TiTeS2 (Pmn21)

This crystal was built from TiS3 (P21/m) by replacing 33.3% of the S by Te in an ordered pattern.

How was it computed?
r2SCAN+D3(BJ): meta-GGA DFT (our DFT code), gave the structure
HSE06+D3(BJ): hybrid DFT (our DFT code), relaxed for itself
rVV10: plane-wave DFT (our DFT code), relaxed for itself
LDA: plane-wave DFT (VASP), at the r2SCAN+D3(BJ) geometry

Computing times, on virtual CPUs of a shared Intel Xeon server
Method | k-points | One run
r2SCAN+D3(BJ) (our DFT code) | 7×10×4 | 3.6 min on 1 CPU
rVV10 (our DFT code) | 7×10×4 | 2.7 min on 1 CPU
LDA (VASP) | 7×10×4 | not given
HSE06+D3(BJ) (our DFT code) | 7×10×4 | 2.3 min on 6 CPUs
One run is the wall time to compute the 8-atom cell from scratch, at fixed geometry with those k-points, plus any analysis of its bands, orbitals and charges, which differs between methods.

Spin-orbit coupling is left out of the properties listed below, though the crystal holds Te. The formation energy's elemental references include the S8 molecule. HSE06+D3(BJ) (our DFT code): In tests on layered crystals, this functional made a layer's own lattice about 1% too small, and put the layers about 3% too close. The density of states is a broadened average over interpolated bands, and can be 20% or more from the value at the Fermi level itself.

Where are the atoms?
data_TiTeS2
_symmetry_space_group_name_H-M 'Pmn21'
_symmetry_Int_Tables_number 31
_cell_length_a 3.534
_cell_length_b 9.451
_cell_length_c 5.041
_cell_angle_alpha 90
_cell_angle_beta 90
_cell_angle_gamma 90
loop_
_atom_site_label
_atom_site_fract_x
_atom_site_fract_y
_atom_site_fract_z
Te1 0 0.8431 0.0136
S1 0 0.7817 0.4798
S2 0 0.4577 0.2536
Ti1 0 0.3602 0.753

What does the calculation predict?
Method | Band gap (eV) | Formation energy (eV/atom) | Volume per atom (Å³) | Density of states within 0.4 eV of E_F (states/eV per atom)
r2SCAN+D3(BJ) | 0.12 | −1.037 | 21.05 | n/a
HSE06+D3(BJ) | 0.53 | −1.069 | 19.64 | n/a
rVV10 | 0.00 | −0.916 | 21.97 | 0.25
LDA | 0.00 | n/a | n/a | 0.22

The r2SCAN+D3(BJ) gap is so narrow that the bands may be crossed or inverted.

What is known of its stability?
At 0 K, r2SCAN+D3(BJ) finds no imaginary vibration at the zone centre. Its r2SCAN+D3(BJ) energy of mixing from TiS3 and TiTe3 in the P21/m structure is −13 meV/atom.